Relaxed structures from a DFT study of Hf on Sr's site in SrTiO3 (Pm-3m)

They can include metastable forms and reference structures, such as a clean host or a free molecule. Learned potentials proposed many of the starting structures, and made any amorphous part.

A periodic cell (HfO36Sr11Ti12, charge +2), relaxed in r2SCAN:
60
Lattice="3.9067 7.8133 3.9067 3.9067 3.9067 -7.8133 -3.9067 7.8133 -3.9067" pbc="T T T"
Ti 1.881 9.814 -9.807
Ti 1.888 13.64 -9.793
O 1.813 11.725 -9.723
Sr -0.037 11.706 -7.855
Sr 3.853 7.784 -7.826
O 2.014 9.748 -7.802
Sr 3.861 11.715 -7.827
O 1.965 13.703 -7.799
Sr 3.856 15.661 -7.83
O 2.404 3.905 -6.118
O -1.615 7.822 -5.885
O 1.784 7.779 -5.876
Ti 5.767 9.666 -5.922
Ti 1.882 9.77 -5.914
O 0.01 9.948 -5.915
O 2.118 11.727 -5.872
O -0.005 13.504 -5.878
Ti 1.87 13.656 -5.904
Ti 5.764 13.768 -5.932
O 1.78 15.67 -5.886
Ti 1.908 5.878 -5.85
O 3.963 6.115 -5.845
O 3.925 9.568 -5.828
Ti -1.989 9.709 -5.806
O 3.916 13.867 -5.836
O 3.951 17.349 -5.794
O 5.647 11.721 -5.667
Hf 7.053 11.717 -4.204
Sr -0.024 11.689 -3.959
O 1.873 2.035 -3.899
O 1.966 5.735 -3.937
O -1.855 5.838 -3.878
Sr -0.031 7.818 -3.88
Sr 3.849 7.796 -3.899
O -1.814 9.782 -3.878
O 1.919 9.783 -3.911
O 5.99 9.877 -3.917
Sr 3.705 11.735 -3.9
O 5.969 13.555 -3.919
O 1.876 13.693 -3.877
Sr 3.867 15.632 -3.91
Ti 1.889 5.829 -1.968
O 2.139 7.812 -2.006
Ti 1.886 9.753 -1.994
O 3.943 10.018 -2.006
O 3.951 13.44 -1.986
O -1.71 3.868 -1.932
O 1.74 3.879 -1.883
O 0.037 6.038 -1.928
O 0.038 9.6 -1.871
Ti 5.799 9.75 -1.922
O -1.692 11.758 -1.945
O 1.737 11.76 -1.932
Ti 1.905 13.725 -1.935
O 0.019 14.159 -1.719
O 2.022 5.93 0.032
Sr 3.887 7.799 -0.031
O 2.063 9.706 0.036
Sr 3.843 11.75 -0.014
O 3.931 9.289 2.206

A periodic cell (HfO36Sr11Ti12, charge +2), relaxed in r2SCAN:
60
Lattice="3.9067 7.8133 3.9067 3.9067 3.9067 -7.8133 -3.9067 7.8133 -3.9067" pbc="T T T"
O 1.479 11.76 -10.175
Ti 1.985 9.704 -9.72
Ti 1.888 13.688 -9.709
O 2.038 7.828 -9.535
O 2.43 5.386 -7.774
Sr -0.053 7.819 -7.751
Sr 3.924 7.786 -7.768
O -1.803 9.694 -7.8
O 1.868 9.98 -7.833
O 2.079 13.507 -7.789
Sr 0.004 11.735 -7.708
Sr 3.909 11.72 -7.73
Sr 3.928 15.548 -7.737
O 1.876 7.803 -6.074
O 3.922 17.521 -6.148
O 1.905 15.638 -5.958
O 3.964 9.651 -5.885
O 0.033 13.608 -5.928
O 2.314 3.895 -5.75
Ti 1.969 5.889 -5.793
Ti 1.906 9.769 -5.817
Ti 5.826 9.755 -5.807
O 0.048 9.884 -5.767
Ti 1.942 13.643 -5.769
Ti 5.885 13.585 -5.81
O 3.959 6.149 -5.666
O -1.731 7.844 -5.736
Ti -1.983 9.727 -5.749
O 2.076 11.725 -5.713
O 3.968 13.752 -5.602
O -1.647 5.705 -3.868
O 1.872 5.966 -3.901
O 2.032 9.653 -3.884
O -1.975 9.98 -3.882
Sr 0.009 11.675 -3.886
Sr 3.837 11.702 -3.852
Sr 0.039 3.865 -3.832
Sr -0.017 7.803 -3.844
Sr 3.881 7.835 -3.813
O 5.82 10.098 -3.835
O 1.78 13.779 -3.83
Hf 7.509 11.404 -3.527
O 3.993 13.537 -2.105
O 1.893 3.964 -2.017
O -0.008 9.563 -1.977
O 1.764 11.753 -1.998
Ti 1.965 5.851 -1.888
Ti 1.883 9.743 -1.897
O 0.016 6.051 -1.78
O 2.111 7.835 -1.811
Ti 5.788 9.699 -1.824
O 3.931 9.921 -1.834
O -1.717 11.778 -1.764
Ti 1.963 13.68 -1.829
O 0.067 14.108 -1.396
O 2.167 5.771 0.082
Sr 3.895 7.804 0.094
O 1.886 9.886 0.059
O 1.86 7.825 1.787
O 3.966 9.722 1.83

A periodic cell (HfO78Sr25Ti26, charge +2), relaxed in r2SCAN:
130
Lattice="11.72 3.9067 0 0 11.72 -3.9067 3.9067 0 11.72" pbc="T T T"
O 7.869 9.578 -1.977
Ti 1.925 9.77 -1.995
Ti 9.763 9.796 -1.959
O 6.089 11.723 -1.961
O 9.629 11.748 -1.966
O 7.894 13.892 -1.979
O 0.03 6.046 -1.934
O 2.174 7.789 -1.934
O 5.729 7.804 -1.931
Ti 5.85 9.764 -1.938
O 3.968 9.923 -1.899
O 1.85 11.716 -1.934
O 11.785 13.445 -1.929
Ti 9.765 13.666 -1.923
O 2.109 1.995 0.027
Sr 3.896 3.904 0.02
Sr 7.667 3.903 0.02
O 9.879 5.737 -0.017
O 5.907 5.847 -0.006
O 1.989 5.853 0.012
Sr 3.913 7.816 -0.005
Sr 7.792 7.841 0.01
Sr 11.743 7.817 0.021
O 1.98 9.757 0.018
O 5.944 9.773 0.015
O 9.768 9.752 -0.006
Sr 3.923 11.711 0.009
Sr 7.816 11.724 0.04
Sr 11.76 11.713 0.017
O 9.8 13.795 -0.025
O 10.225 3.901 1.687
Ti 1.922 1.916 1.911
O 7.886 5.656 1.941
O 9.657 7.778 1.927
O 3.944 9.63 1.928
O 11.748 9.637 1.944
Ti 1.976 9.749 1.902
Ti 9.782 9.793 1.945
O 9.913 11.727 1.886
O 3.97 1.803 2.019
Ti 5.847 1.946 1.98
O 2.148 3.923 1.984
O 5.749 3.91 1.96
Ti 1.974 5.827 1.957
Ti 5.867 5.861 1.964
Ti 9.774 5.885 1.979
O 3.951 6.005 1.952
O 11.786 6.068 1.953
O 1.857 7.824 1.994
O 6.045 7.806 1.962
Ti 5.873 9.772 1.968
O 7.842 9.88 2.01
O 2.111 11.722 1.958
O 5.772 11.717 1.969
O 7.841 13.558 2.002
Ti 9.783 13.704 1.988
O 11.752 13.805 1.978
O 5.95 1.946 3.917
O 1.96 1.962 3.926
Sr 3.925 3.89 3.897
Sr 11.751 3.902 3.884
O 9.828 5.738 3.874
O 1.975 5.865 3.925
O 5.902 5.868 3.904
Sr 3.933 7.777 3.863
Sr 7.821 7.835 3.914
Sr 11.754 7.822 3.901
O 5.787 9.77 3.948
O 9.824 9.795 3.89
Sr 3.934 11.716 3.887
Sr 7.837 11.726 3.897
Sr 11.709 11.682 3.869
O 9.824 13.629 3.908
Sr 7.787 3.919 3.96
O 13.787 13.732 3.952
O 3.937 2.084 5.82
O 3.937 5.705 5.844
Ti 13.691 5.83 5.809
O 7.838 6.022 5.84
O 9.951 7.804 5.79
O 7.845 9.579 5.824
Ti 13.613 13.569 5.794
Ti 5.867 1.967 5.879
O 6.012 3.909 5.877
O 9.655 3.913 5.924
O 11.755 5.724 5.913
Ti 5.858 5.904 5.863
Ti 9.783 5.87 5.881
O 5.666 7.846 5.869
O 13.564 7.815 5.904
Ti 13.687 9.723 5.86
Ti 5.879 9.839 5.892
Ti 9.761 9.774 5.854
O 11.762 9.938 5.878
O 6.218 11.724 5.853
O 9.624 11.717 5.874
O 13.937 11.746 5.883
O 11.768 13.476 5.865
Ti 9.72 13.676 5.867
O 3.949 10.248 6.123
Sr 3.943 3.944 7.759
Sr 7.795 3.918 7.816
Sr 11.725 3.906 7.798
O 5.89 5.86 7.818
O 9.775 5.901 7.81
Sr 3.933 7.828 7.827
Sr 7.817 7.82 7.817
Sr 11.689 7.844 7.769
O 6 9.723 7.839
O 9.785 9.734 7.807
O 13.726 9.779 7.826
Sr 11.693 11.694 7.818
O 13.799 13.79 7.8
O 5.782 1.941 7.853
O 13.809 5.805 7.859
Sr 7.824 11.717 7.855
O 7.846 2.154 9.725
O 9.985 3.905 9.729
Ti 13.616 5.964 9.698
O 11.773 6.056 9.744
Ti 5.856 1.916 9.802
O 5.648 3.866 9.775
O 7.843 5.658 9.778
Ti 5.839 5.87 9.776
Ti 9.723 5.86 9.77
O 13.951 7.793 9.781
O 3.952 1.473 10.04
O 13.494 3.907 9.952
Hf 14.895 3.903 11.421
O 9.784 1.965 11.714

A periodic cell (HfO36Sr11Ti12, charge +2), relaxed in r2SCAN:
60
Lattice="3.9067 7.8133 3.9067 3.9067 3.9067 -7.8133 -3.9067 7.8133 -3.9067" pbc="T T T"
O 1.605 11.69 -9.759
O 2.019 9.663 -7.892
O 1.799 13.731 -7.875
Sr 0.026 11.665 -7.782
O 3.915 5.871 -6.243
O 3.884 13.73 -6.054
O 2.03 11.669 -6.008
Ti 1.952 5.846 -5.892
Ti -1.904 9.717 -5.901
O -0.035 9.804 -5.939
Ti 1.98 13.637 -5.86
O 1.887 7.739 -5.821
O 3.878 9.606 -5.836
Ti 2.017 9.755 -5.833
O 5.66 11.645 -5.84
O -0.038 13.487 -5.806
Ti 5.862 13.594 -5.818
O 1.795 15.576 -5.805
O 3.882 17.284 -5.782
O 2.093 5.628 -4.024
O 5.925 9.505 -3.992
O 2.048 13.494 -3.958
O 5.601 13.771 -3.974
Sr 0.092 7.801 -3.941
Sr 3.922 7.798 -3.919
O -1.886 9.374 -3.926
O 1.879 9.838 -3.941
Sr 0.044 11.695 -3.921
Sr 3.939 11.692 -3.929
Sr 3.913 15.594 -3.926
Hf -3.581 8.082 -3.613
O 6.334 11.656 -2.452
O -0.069 5.967 -2.195
O -1.874 11.641 -2.179
O -0.044 13.698 -2.201
O 2.069 15.567 -2.247
O 2.074 7.762 -2.12
O 3.938 9.922 -2.097
Ti 5.933 9.696 -2.014
Ti 1.932 13.69 -1.984
O 1.749 3.795 -1.87
Ti -1.943 5.802 -1.943
Ti 1.979 5.834 -1.945
O 0.003 9.597 -1.865
Ti -1.856 9.806 -1.913
Ti 2.042 9.765 -1.921
O 1.826 11.703 -1.809
O 3.888 13.474 -1.835
O 1.792 5.904 -0.093
O 5.725 9.883 -0.055
O 1.518 14.105 -0.073
Sr 0.001 3.925 -0.016
Sr 0.028 7.778 -0.003
Sr 3.934 7.759 -0.021
O 2.156 9.597 -0.016
Sr 0.039 11.706 -0.003
Sr 3.935 11.694 -0.022
O 2.119 11.667 1.747
Ti 2 5.852 1.958
O 3.878 9.297 2.405

A periodic cell (HfO36Sr11Ti12, charge +2), relaxed in r2SCAN:
60
Lattice="3.9067 7.8133 3.9067 3.9067 3.9067 -7.8133 -3.9067 7.8133 -3.9067" pbc="T T T"
Ti 1.868 9.832 -9.779
O 2.086 11.711 -9.533
O 0.016 9.725 -9.443
Sr 3.868 7.739 -7.829
O 2.169 9.651 -7.799
Sr -0.014 11.681 -7.793
Sr 3.89 11.715 -7.817
O 1.713 13.736 -7.811
Sr 3.869 15.617 -7.825
O 3.963 5.523 -6.348
O 0.048 9.746 -6.011
O 3.927 13.645 -6.026
Ti 1.885 5.873 -5.866
O 5.767 7.786 -5.866
Ti 5.795 9.694 -5.894
Ti 1.941 9.756 -5.905
O 1.964 11.709 -5.931
Ti 1.865 13.629 -5.917
Ti 5.79 13.701 -5.876
Ti -1.973 9.686 -5.81
O 1.949 15.628 -5.814
O 2.084 7.772 -5.742
O -0.018 13.639 -5.686
O 0.027 5.806 -5.623
O 3.938 9.821 -5.623
O 5.979 11.697 -5.491
O 2.188 5.717 -3.941
Sr 0.001 7.81 -3.933
Sr 3.854 7.821 -3.859
O -1.619 9.704 -3.88
O 6.274 9.79 -3.883
O 1.813 9.864 -3.854
Sr -0.024 11.694 -3.939
Sr 3.826 11.723 -3.902
Hf 7.38 11.686 -3.911
O 2.095 13.585 -3.884
O 5.669 13.812 -3.901
Sr 3.868 15.603 -3.912
O -0.019 5.864 -2.263
O 6.008 11.697 -2.282
O -0.02 13.662 -2.22
O 3.946 9.812 -2.114
O 2.105 15.619 -2.114
Ti 1.871 5.816 -1.991
O 1.965 7.803 -2.028
Ti -1.979 9.692 -2.007
Ti 1.901 9.75 -1.961
Ti 1.843 13.687 -2.003
Ti 5.827 9.707 -1.911
O 1.875 3.872 -1.844
O 0.025 9.794 -1.728
O 1.954 11.774 -1.708
O 0.055 1.613 -1.455
O 1.732 5.951 0.021
Sr 3.884 7.768 -0.027
O 5.655 9.884 0.024
Sr 3.893 11.682 -0.02
O 1.302 14.231 0.043
O 2.186 9.596 0.077
O 2.035 11.724 1.782

A periodic cell (HfO36Sr11Ti12, charge +2), relaxed in HSE06:
60
Lattice="3.9067 7.8133 3.9067 3.9067 3.9067 -7.8133 -3.9067 7.8133 -3.9067" pbc="T T T"
Ti 1.87 9.815 -9.821
Ti 1.873 13.632 -9.798
O 1.859 11.725 -9.715
Sr -0.052 11.702 -7.853
Sr 3.848 7.78 -7.835
O 2.005 9.751 -7.788
Sr 3.852 11.716 -7.833
O 1.971 13.699 -7.789
Sr 3.848 15.66 -7.838
O 2.359 3.907 -6.102
O -1.628 7.826 -5.882
O 1.822 7.773 -5.876
Ti 5.751 9.663 -5.924
Ti 1.874 9.772 -5.928
O 0.029 9.919 -5.899
O 2.091 11.731 -5.864
O 0.013 13.538 -5.884
Ti 1.855 13.653 -5.916
Ti 5.747 13.772 -5.936
O 1.808 15.678 -5.887
Ti 1.892 5.883 -5.848
O 3.98 6.074 -5.847
O 3.937 9.593 -5.837
Ti -1.995 9.694 -5.8
O 3.926 13.846 -5.834
O 3.972 17.386 -5.809
O 5.678 11.723 -5.673
Hf 7.064 11.717 -4.185
Sr -0.03 11.688 -3.957
O 1.893 2.025 -3.906
O 1.967 5.75 -3.936
O -1.843 5.854 -3.869
Sr -0.029 7.815 -3.886
Sr 3.833 7.796 -3.902
O -1.822 9.777 -3.877
O 1.929 9.782 -3.899
O 5.988 9.88 -3.918
Sr 3.696 11.734 -3.901
O 5.979 13.559 -3.917
O 1.878 13.699 -3.865
Sr 3.854 15.639 -3.921
Ti 1.875 5.819 -1.965
O 2.111 7.815 -1.996
Ti 1.867 9.745 -2.002
O 3.957 9.989 -2.002
O 3.971 13.468 -1.986
O -1.734 3.861 -1.933
O 1.779 3.879 -1.887
O 0.058 6.003 -1.917
O 0.049 9.63 -1.881
Ti 5.778 9.743 -1.918
O -1.727 11.768 -1.941
O 1.764 11.773 -1.926
Ti 1.892 13.723 -1.946
O 0.036 14.132 -1.722
O 2.024 5.918 0.041
Sr 3.871 7.798 -0.032
O 2.047 9.714 0.047
Sr 3.836 11.744 -0.018
O 3.947 9.318 2.193

A periodic cell (HfO36Sr11Ti12, charge +1, net moment 1 μB), relaxed in HSE06:
60
Lattice="3.9067 7.8133 3.9067 3.9067 3.9067 -7.8133 -3.9067 7.8133 -3.9067" pbc="T T T"
Ti 1.879 9.819 -9.818
Ti 1.878 13.637 -9.808
O 1.832 11.708 -9.709
Sr -0.04 11.723 -7.86
Sr 3.839 7.772 -7.818
O 1.998 9.734 -7.79
Sr 3.845 11.726 -7.832
O 1.978 13.692 -7.779
Sr 3.849 15.655 -7.844
O 2.384 3.91 -6.11
O -1.61 7.741 -5.893
O 1.792 7.772 -5.884
Ti 5.75 9.667 -5.916
Ti 1.865 9.776 -5.927
O 0.028 9.939 -5.91
O 2.104 11.719 -5.878
O 0.008 13.538 -5.889
Ti 1.853 13.66 -5.903
Ti 5.763 13.772 -5.933
O 1.804 15.667 -5.895
Ti 1.894 5.883 -5.838
O 3.968 6.086 -5.829
O 3.93 9.578 -5.839
Ti -1.99 9.723 -5.809
O 3.936 13.858 -5.844
O 3.981 17.363 -5.84
O 5.657 11.723 -5.68
Hf 7.046 11.721 -4.198
O -1.83 5.83 -3.869
O 1.952 5.761 -3.943
Sr -0.044 7.836 -3.876
Sr 3.825 7.793 -3.885
O 1.918 9.773 -3.91
O 5.981 9.892 -3.934
Sr -0.025 11.693 -3.946
Sr 3.688 11.733 -3.898
O 5.965 13.555 -3.915
O 1.881 13.671 -3.897
Sr 3.855 15.639 -3.928
O -1.822 9.78 -3.812
O 2.128 7.834 -1.989
Ti 1.869 9.761 -1.997
O 3.958 9.993 -2.019
O 3.977 13.42 -1.993
O -1.707 3.859 -1.93
O 1.765 3.949 -1.877
Ti 1.869 5.812 -1.949
O 0.048 6.038 -1.906
O 0.049 9.619 -1.854
Ti 5.786 9.751 -1.912
O 1.761 11.729 -1.935
O -1.723 11.772 -1.933
Ti 1.912 13.766 -1.929
O 0.032 14.127 -1.721
O 5.814 9.85 -0.062
O 2.035 5.936 0.046
Sr 3.875 7.798 -0.031
O 2.073 9.718 0.046
Sr 3.843 11.743 -0.023
O 3.922 9.287 2.208

A periodic cell (HfO36Sr11Ti12, charge +2), relaxed in DD-RSH-CAM:
60
Lattice="3.9067 7.8133 3.9067 3.9067 3.9067 -7.8133 -3.9067 7.8133 -3.9067" pbc="T T T"
Ti 1.877 9.816 -9.818
Ti 1.879 13.63 -9.793
O 1.881 11.724 -9.715
Sr 3.847 7.779 -7.836
O 1.998 9.755 -7.789
Sr -0.046 11.7 -7.849
Sr 3.845 11.716 -7.844
O 1.969 13.693 -7.789
Sr 3.845 15.662 -7.841
O 2.335 3.906 -6.108
O 3.98 6.046 -5.851
O -1.647 7.824 -5.878
O 1.843 7.774 -5.878
Ti 5.744 9.664 -5.925
Ti 1.876 9.773 -5.926
O 0.028 9.899 -5.892
O 2.076 11.732 -5.86
O 0.01 13.557 -5.88
Ti 1.857 13.655 -5.912
Ti 5.742 13.77 -5.936
O 1.825 15.676 -5.888
Ti 1.898 5.884 -5.847
O 3.93 9.613 -5.84
Ti -1.986 9.696 -5.793
O 3.923 13.83 -5.835
O 3.974 17.409 -5.819
O 5.699 11.723 -5.682
Hf 7.055 11.718 -4.192
Sr -0.024 11.681 -3.957
O 1.901 2.017 -3.91
O 1.971 5.758 -3.936
O -1.849 5.854 -3.87
Sr -0.027 7.814 -3.884
Sr 3.834 7.791 -3.898
O -1.83 9.775 -3.875
O 1.935 9.78 -3.898
O 5.987 9.89 -3.922
Sr 3.696 11.738 -3.894
O 5.982 13.551 -3.919
O 1.883 13.702 -3.866
Sr 3.852 15.646 -3.917
Ti 1.88 5.82 -1.965
O 2.091 7.817 -1.99
Ti 1.869 9.747 -2.001
O 3.957 9.968 -1.996
O 3.972 13.486 -1.985
O -1.754 3.86 -1.934
O 1.797 3.878 -1.892
O 0.057 5.98 -1.919
O 0.047 9.651 -1.887
Ti 5.784 9.741 -1.916
O -1.75 11.768 -1.939
O 1.783 11.772 -1.928
Ti 1.898 13.729 -1.94
O 0.035 14.117 -1.723
O 2.019 5.908 0.039
Sr 3.871 7.799 -0.029
O 2.037 9.723 0.045
Sr 3.837 11.753 -0.021
O 3.95 9.333 2.19

A periodic cell (HfO36Sr11Ti12, charge +1, net moment 1 μB), relaxed in DD-RSH-CAM:
60
Lattice="3.9067 7.8133 3.9067 3.9067 3.9067 -7.8133 -3.9067 7.8133 -3.9067" pbc="T T T"
Ti 1.889 9.818 -9.809
Ti 1.881 13.635 -9.798
O 1.853 11.713 -9.705
Sr -0.036 11.721 -7.859
Sr 3.854 7.773 -7.818
O 2 9.74 -7.801
Sr 3.847 11.725 -7.839
O 1.973 13.689 -7.774
Sr 3.852 15.655 -7.844
O 2.359 3.906 -6.121
O -1.628 7.729 -5.896
O 1.811 7.772 -5.887
Ti 5.743 9.665 -5.917
Ti 1.868 9.776 -5.922
O 0.039 9.927 -5.911
O 2.092 11.724 -5.877
O 0.011 13.562 -5.884
Ti 1.866 13.66 -5.901
Ti 5.768 13.768 -5.933
O 1.822 15.667 -5.888
Ti 1.902 5.884 -5.841
O 3.959 6.066 -5.819
O 3.922 9.589 -5.843
Ti -1.99 9.725 -5.811
O 3.934 13.844 -5.838
O 3.983 17.382 -5.845
O 5.66 11.718 -5.674
Hf 7.046 11.718 -4.208
O -1.84 5.829 -3.872
O 1.958 5.771 -3.94
Sr -0.051 7.837 -3.885
Sr 3.837 7.794 -3.881
O 1.917 9.775 -3.913
O 5.978 9.891 -3.936
Sr -0.026 11.691 -3.947
Sr 3.69 11.735 -3.892
O 5.965 13.557 -3.911
O 1.883 13.663 -3.892
Sr 3.855 15.643 -3.925
O -1.835 9.792 -3.794
Ti 1.878 5.819 -1.958
O 2.107 7.836 -1.987
Ti 1.876 9.758 -1.997
O 3.952 9.969 -2.02
O 3.977 13.435 -1.986
O -1.721 3.856 -1.93
O 1.79 3.962 -1.876
O 0.044 6.024 -1.919
O 0.046 9.635 -1.86
Ti 5.795 9.745 -1.918
O 1.779 11.731 -1.934
O -1.744 11.774 -1.922
Ti 1.913 13.758 -1.925
O 0.019 14.106 -1.727
O 5.827 9.854 -0.078
O 2.019 5.937 0.05
Sr 3.878 7.792 -0.033
O 2.058 9.72 0.049
Sr 3.85 11.749 -0.029
O 3.896 9.287 2.206
